Triclinic C6H12AgN2O8 from first principles

This crystal was built from C6H12CuN2O8 (P-1) by replacing Cu by Ag.

How was it computed?
We optimised the atoms and lattice with plane-wave r2SCAN+D3(BJ), keeping the symmetry. For comparison we relaxed it with the hybrid HSE06+D3(BJ).

Computing times, on virtual CPUs of a shared AMD EPYC server
Method | k-points | One run
r2SCAN+D3(BJ) | 7×5×4 | 2.6 min on 1 CPU
r2SCAN | 7×5×4 | 89 s on 1 CPU
HSE06+D3(BJ) | 7×5×4 | 2.3 min on 6 CPUs
One run is the wall time to compute the 29-atom cell from scratch, at fixed geometry with those k-points, plus any analysis of its bands, orbitals and charges, which differs between methods.

The formation energy's elemental references include diamond-cubic C. HSE06+D3(BJ): In tests on layered crystals, this functional made a layer's own lattice about 1% too small, and put the layers about 3% too close. HSE06+D3(BJ) tends to make a metal's bands too wide and its moments too large, so a GGA is often nearer to measurement. The density of states is a broadened average over interpolated bands, and can be 20% or more from the value at the Fermi level itself.

Where are the atoms?
The crystal is triclinic, P-1 (No. 2), with a = 4.664 Å, b = 6.431 Å, c = 9.096 Å, α = 86.6°, β = 88.6°, γ = 74.6°. Its sites are H 2i (0.428, 0.142, 0.767), 2i (0.638, 0.198, 0.490), 2i (0.261, 0.556, 0.554), 2i (0.008, 0.218, 0.514), 2i (0.593, 0.676, 0.054), 2i (0.369, 0.604, 0.177); C 2i (0.893, 0.207, 0.293), 2i (0.189, 0.731, 0.555), 2i (0.092, 0.317, 0.205); N 2i (0.809, 0.063, 0.225); O 2i (0.367, 0.041, 0.698), 2i (0.185, 0.453, 0.265), 2i (0.155, 0.266, 0.072), 2i (0.452, 0.723, 0.135); Ag 1a (0, 0, 0).

What does the calculation predict?
Property | Method and value
Formation energy (eV/atom) | r2SCAN+D3(BJ) gives −0.553, HSE06+D3(BJ) gives −0.514
Volume per atom (Å³) | r2SCAN+D3(BJ) gives 9.05, HSE06+D3(BJ) gives 9.50
Bulk modulus (GPa) | r2SCAN+D3(BJ) gives 18
Density of states within 0.4 eV of E_F (states/eV per atom) | r2SCAN+D3(BJ) gives 0.10, HSE06+D3(BJ) gives 0.10

It has no band gap in r2SCAN+D3(BJ), and the states at the Fermi level are mainly Ag d and O p. It has none in HSE06+D3(BJ) either.